Monoclinic Sc5S6 from first principles

The starting structure is a calculated one from the Alexandria database (agm003292845).

Our DFT code relaxed the cell in r2SCAN, with our DFT code's soft PAW datasets, plane waves to 500 eV, Gaussian smearing of 0.1 eV. That geometry also served for the hybrid HSE06 (our DFT code). A copy was also relaxed with PBEsol (our DFT code) and the machine-learned potential PET-OMat-S.

Computing times, on virtual CPUs of a shared AMD EPYC server
Method | k-points | One run
r2SCAN (our DFT code) | 7×7×6 | 62 s on 2 CPUs
r2SCAN (VASP) | 7×7×6 | not given
PBEsol (our DFT code) | 7×7×6 | 56 s on 1 CPU
r2SCAN (our DFT code, second run) | 7×7×6 | 66 s on 1 CPU
HSE06 (our DFT code) | 7×7×6 | 93 s on 8 CPUs
PET-OMat-S | n/a | under 1 s on 1 CPU
One run is the wall time to compute the 11-atom cell from scratch, at fixed geometry with those k-points, plus any analysis of its bands, orbitals and charges, which differs between methods.

The formation energy's elemental references include the S8 molecule. HSE06 tends to make a metal's bands too wide and its moments too large, so a GGA is often nearer to measurement. The density of states is a broadened average over interpolated bands, and can be 20% or more from the value at the Fermi level itself.

Property | r2SCAN | HSE06 | PBEsol | PET-OMat-S
Formation energy (eV/atom) | −2.251 | n/a | −2.075 | −1.957
Volume per atom (Å³) | 19.04 | n/a | 18.30 | 19.11
Bulk modulus (GPa) | n/a | n/a | 88 | 80
Density of states within 0.4 eV of E_F (states/eV per atom) | 0.40 | 0.34 | 0.39 | n/a
Shear modulus (GPa) | n/a | n/a | 60 | 53
Debye temperature from elasticity (K) | n/a | n/a | 522 | 493
Highest phonon at Γ (cm⁻¹) | n/a | n/a | 345 | 331

It has no band gap in r2SCAN, and the states at the Fermi level are mainly Sc d. It has none in HSE06 either.

At 0 K, PBEsol finds no imaginary vibration at the zone centre.

The crystal is monoclinic (C2/m). Its primitive cell in fractional coordinates:
a, b, c = 6.356, 6.356, 6.349 Å; α, β, γ = 99.64°, 99.64°, 119.92°
S 0.2494 0.2494 0.7472
S 0.7506 0.7506 0.2528
S 0.0814 0.4163 0.2485
S 0.9186 0.5837 0.7515
S 0.5837 0.9186 0.7515
S 0.4163 0.0814 0.2485
Sc 0 0 0
Sc 0.6629 0.3371 0
Sc 0.3371 0.6629 0
Sc 0.8347 0.1653 0.5
Sc 0.1653 0.8347 0.5